Relaxed structures: Cd3Hg2Se5

Films of Cd3Hg2Se5 with (11-20) faces were cut to different thicknesses. Each has the bulk's composition, and bare surfaces. Indices refer to the conventional cell of the ordered crystal (R3m). On the cubic axes of the simpler crystal in which Cd and Hg aren't told apart, (11-20) is of the type {110}. The in-plane lattice was held at the bulk's, and all atoms relaxed.

Cd3Hg2Se5 (R3m), relaxed in HSE06:
{"group": "R3m", "cell": {"a": 4.357, "c": 53.257}, "sites": [["Cd", "3a", 0, 0, 0.2], ["Cd", "3a", 0, 0, 0.3998], ["Cd", "3a", 0, 0, 0.5998], ["Hg", "3a", 0, 0, 0], ["Hg", "3a", 0, 0, 0.8002], ["Se", "3a", 0, 0, 0.0502], ["Se", "3a", 0, 0, 0.25], ["Se", "3a", 0, 0, 0.4499], ["Se", "3a", 0, 0, 0.6498], ["Se", "3a", 0, 0, 0.8503]]}

The (11-20) surface of Cd3Hg2Se5 (R3m), 4.3 Å film, relaxed in HSE06:
20
Lattice="17.9298 0.0023 0 -1.0598 7.472 0 0 0 15.16" pbc="T T F"
Se 11.765 0.182 6.273
Se 4.368 1.71 6.306
Se 14.902 3.234 6.294
Se 7.525 4.735 6.296
Se 0.155 6.151 6.276
Cd 14.081 0.943 7.212
Cd 6.696 2.448 7.221
Hg 17.256 3.852 7.238
Hg 9.878 5.354 7.24
Cd 2.471 6.894 7.222
Hg 17.785 0.116 7.922
Hg 10.408 1.618 7.92
Cd 3 3.158 7.938
Cd 13.551 4.679 7.948
Cd 6.166 6.184 7.939
Se 8.055 0.999 8.864
Se 0.685 2.415 8.884
Se 11.235 3.918 8.887
Se 3.838 5.446 8.854
Se 14.372 6.97 8.866

The (11-20) surface of Cd3Hg2Se5 (R3m), 4.3 Å film, relaxed in PBEsol:
20
Lattice="17.7584 0 0 -1.0506 7.4075 0 0 0 15.16" pbc="T T F"
Se 11.657 0.18 6.259
Se 4.322 1.697 6.294
Se 14.76 3.197 6.285
Se 7.447 4.688 6.288
Se 0.159 6.1 6.259
Cd 13.946 0.929 7.229
Cd 6.624 2.427 7.24
Hg 17.096 3.82 7.248
Cd 2.446 6.839 7.236
Hg 9.784 5.308 7.251
Hg 17.622 0.116 7.912
Hg 10.309 1.605 7.909
Cd 2.971 3.135 7.925
Cd 13.421 4.633 7.931
Cd 6.099 6.131 7.92
Se 7.972 0.984 8.872
Se 0.684 2.397 8.901
Se 11.131 3.884 8.901
Se 3.797 5.401 8.866
Se 14.234 6.9 8.875

The (11-20) surface of Cd3Hg2Se5 (R3m), 4.3 Å film, relaxed in r2SCAN:
20
Lattice="17.9104 0.0007 0 -1.0593 7.4686 0 0 0 15.16" pbc="T T F"
Se 11.762 0.169 6.253
Se 4.362 1.713 6.301
Se 14.883 3.235 6.286
Se 7.514 4.736 6.289
Se 0.162 6.137 6.255
Cd 14.061 0.95 7.222
Cd 6.682 2.459 7.235
Cd 2.461 6.899 7.231
Hg 17.239 3.84 7.257
Hg 9.87 5.341 7.26
Hg 17.769 0.105 7.903
Hg 10.4 1.607 7.9
Cd 2.99 3.165 7.929
Cd 13.532 4.684 7.938
Cd 6.152 6.193 7.925
Se 8.044 1.002 8.871
Se 0.692 2.403 8.905
Se 11.233 3.904 8.907
Se 3.832 5.447 8.859
Se 14.353 6.969 8.874

The (11-20) surface of Cd3Hg2Se5 (R3m), 6.5 Å film, relaxed in HSE06:
30
Lattice="17.9298 0.0023 0 -1.0598 7.472 0 0 0 17.32" pbc="T T F"
Se 11.644 0.362 6.31
Se 14.744 3.339 6.345
Se 7.352 4.832 6.344
Se 0.019 6.341 6.306
Se 4.24 1.856 6.35
Cd 14.119 0.89 6.909
Cd 6.709 2.387 6.919
Hg 17.191 3.933 6.91
Hg 9.798 5.433 6.904
Cd 2.487 6.9 6.889
Se 8.073 0.986 8.66
Hg 10.823 1.291 8.66
Se 0.64 2.496 8.66
Cd 3.305 2.819 8.66
Se 11.168 3.992 8.66
Cd 13.826 4.327 8.66
Se 3.792 5.473 8.66
Cd 6.461 5.826 8.66
Se 14.395 6.957 8.66
Hg -0.786 7.268 8.66
Cd 14.119 0.89 10.411
Cd 6.709 2.387 10.401
Hg 17.191 3.933 10.41
Hg 9.798 5.433 10.416
Cd 2.487 6.9 10.431
Se 11.644 0.362 11.01
Se 4.24 1.856 10.97
Se 14.744 3.339 10.975
Se 7.352 4.832 10.976
Se 0.019 6.341 11.014

The (11-20) surface of Cd3Hg2Se5 (R3m), 6.5 Å film, relaxed in PBEsol:
30
Lattice="17.7584 0 0 -1.0506 7.4075 0 0 0 17.32" pbc="T T F"
Se 11.528 0.361 6.304
Se 14.59 3.315 6.349
Se 7.265 4.792 6.349
Se 0.013 6.296 6.299
Se 4.19 1.851 6.351
Cd 2.448 6.857 6.944
Cd 13.969 0.894 6.966
Cd 6.631 2.374 6.98
Hg 17.023 3.902 6.955
Hg 9.696 5.386 6.95
Se 8.016 0.959 8.66
Hg 10.748 1.253 8.66
Se 0.655 2.461 8.66
Cd 3.297 2.78 8.66
Se 11.08 3.939 8.66
Cd 13.715 4.274 8.66
Se 3.764 5.413 8.66
Cd 6.41 5.759 8.66
Se 14.275 6.883 8.66
Hg -0.754 7.185 8.66
Cd 6.631 2.374 10.34
Cd 13.969 0.894 10.354
Hg 17.023 3.902 10.365
Hg 9.696 5.386 10.37
Cd 2.448 6.857 10.376
Se 11.528 0.361 11.016
Se 4.19 1.851 10.969
Se 14.59 3.315 10.971
Se 7.265 4.792 10.971
Se 0.013 6.296 11.021

The (11-20) surface of Cd3Hg2Se5 (R3m), 6.5 Å film, relaxed in r2SCAN:
30
Lattice="17.9104 0.0007 0 -1.0593 7.4686 0 0 0 17.32" pbc="T T F"
Se 11.635 0.361 6.287
Se 4.233 1.862 6.346
Se 14.712 3.342 6.34
Se 7.324 4.831 6.34
Se 0.017 6.342 6.282
Cd 14.1 0.896 6.934
Hg 17.16 3.932 6.931
Hg 9.771 5.432 6.924
Cd 2.474 6.911 6.909
Cd 6.696 2.389 6.951
Se 8.084 0.979 8.66
Hg 10.864 1.254 8.66
Se 0.649 2.485 8.66
Cd 3.31 2.815 8.66
Se 11.161 3.979 8.66
Cd 13.813 4.327 8.66
Se 3.786 5.469 8.66
Cd 6.455 5.823 8.66
Se 14.395 6.951 8.66
Hg -0.738 7.23 8.66
Cd 14.1 0.896 10.386
Cd 6.696 2.389 10.369
Hg 17.16 3.932 10.389
Hg 9.771 5.432 10.396
Cd 2.474 6.911 10.411
Se 11.635 0.361 11.033
Se 4.233 1.862 10.974
Se 14.712 3.342 10.98
Se 7.324 4.831 10.98
Se 0.017 6.342 11.038

The (11-20) surface of Cd3Hg2Se5 (R3m), 8.6 Å film, relaxed in HSE06:
40
Lattice="17.9298 0.0023 0 -1.0598 7.472 0 0 0 19.48" pbc="T T F"
Se 11.656 0.281 6.226
Se 0.069 6.244 6.231
Se 4.232 1.823 6.286
Se 14.798 3.325 6.294
Se 7.41 4.834 6.308
Cd 14.038 0.957 7.037
Cd 6.631 2.463 7.029
Cd 2.453 6.922 7.044
Hg 17.205 3.904 7.088
Hg 9.82 5.407 7.096
Hg -1.007 7.468 8.25
Hg 10.601 1.511 8.253
Cd 3.22 2.898 8.454
Cd 13.788 4.411 8.456
Cd 6.413 5.914 8.481
Se 7.995 1.052 8.739
Se 0.611 2.518 8.83
Se 11.17 4.03 8.831
Se 3.78 5.502 8.77
Se 14.321 7.015 8.753
Se 11.7 0.293 10.649
Se 4.31 1.766 10.71
Se 14.851 3.279 10.727
Se 7.465 4.788 10.741
Se 0.081 6.255 10.65
Cd 14.318 0.675 11.024
Cd 6.942 2.178 10.999
Cd 2.691 6.634 11.026
Hg -0.477 3.732 11.23
Hg 10.071 5.247 11.227
Hg 17.735 0.168 12.392
Hg 10.35 1.671 12.384
Cd 2.983 3.186 12.436
Cd 13.508 4.693 12.443
Cd 6.101 6.199 12.451
Se 7.94 1.098 13.172
Se 0.599 2.508 13.249
Se 3.702 5.559 13.194
Se 14.268 7.061 13.186
Se 11.126 4.017 13.254

The (11-20) surface of Cd3Hg2Se5 (R3m), 8.6 Å film, relaxed in PBEsol:
40
Lattice="17.7584 0 0 -1.0506 7.4075 0 0 0 19.48" pbc="T T F"
Se 11.547 0.275 6.234
Se 0.073 6.192 6.238
Se 4.184 1.811 6.302
Se 14.644 3.295 6.309
Se 7.326 4.785 6.322
Cd 13.887 0.958 7.107
Cd 6.549 2.45 7.107
Hg 17.028 3.879 7.139
Hg 9.713 5.366 7.146
Cd 2.415 6.878 7.113
Hg 10.52 1.482 8.279
Hg -0.977 7.393 8.273
Cd 3.196 2.871 8.461
Cd 13.663 4.368 8.466
Cd 6.356 5.854 8.489
Se 7.927 1.03 8.766
Se 3.749 5.449 8.797
Se 14.192 6.947 8.78
Se 0.611 2.5 8.863
Se 11.07 3.993 8.865
Se 11.596 0.289 10.615
Se 0.086 6.203 10.617
Se 4.274 1.745 10.683
Se 14.717 3.243 10.7
Se 7.402 4.734 10.714
Cd 14.189 0.665 11.014
Cd 6.881 2.15 10.991
Cd 2.671 6.575 11.019
Hg -0.452 3.69 11.207
Hg 9.995 5.186 11.201
Hg 17.553 0.176 12.341
Hg 10.238 1.662 12.334
Cd 2.94 3.175 12.368
Cd 13.362 4.662 12.373
Cd 6.023 6.153 12.373
Se 7.852 1.082 13.158
Se 0.599 2.488 13.242
Se 11.022 3.979 13.246
Se 3.659 5.515 13.178
Se 14.118 6.999 13.171

The (11-20) surface of Cd3Hg2Se5 (R3m), 8.6 Å film, relaxed in r2SCAN:
40
Lattice="17.9104 0.0007 0 -1.0593 7.4686 0 0 0 19.48" pbc="T T F"
Se 11.651 0.246 6.195
Se 0.088 6.202 6.201
Se 4.214 1.819 6.284
Se 14.776 3.321 6.299
Se 7.4 4.832 6.314
Cd 14 0.964 7.072
Cd 6.597 2.476 7.069
Cd 2.44 6.923 7.081
Hg 17.176 3.886 7.152
Hg 9.802 5.39 7.162
Hg 0.057 0.031 8.153
Hg 10.594 1.55 8.163
Cd 3.21 2.894 8.451
Cd 13.778 4.415 8.459
Cd 6.414 5.921 8.486
Se 7.998 1.058 8.742
Se 3.784 5.492 8.785
Se 14.318 7.015 8.757
Se 0.615 2.504 8.886
Se 11.171 4.019 8.888
Se 11.701 0.284 10.592
Se 0.085 6.238 10.594
Se 4.314 1.758 10.695
Se 14.847 3.281 10.723
Se 7.468 4.792 10.738
Cd 14.308 0.681 11.021
Cd 6.944 2.186 10.994
Cd 2.681 6.628 11.029
Hg -0.473 3.766 11.327
Hg 10.065 5.285 11.317
Hg 17.706 0.152 12.328
Hg 10.332 1.656 12.318
Cd 2.97 3.189 12.399
Cd 13.471 4.698 12.409
Cd 6.067 6.21 12.411
Se 7.929 1.097 13.166
Se 3.685 5.553 13.196
Se 14.246 7.056 13.181
Se 0.617 2.468 13.279
Se 11.122 3.981 13.285
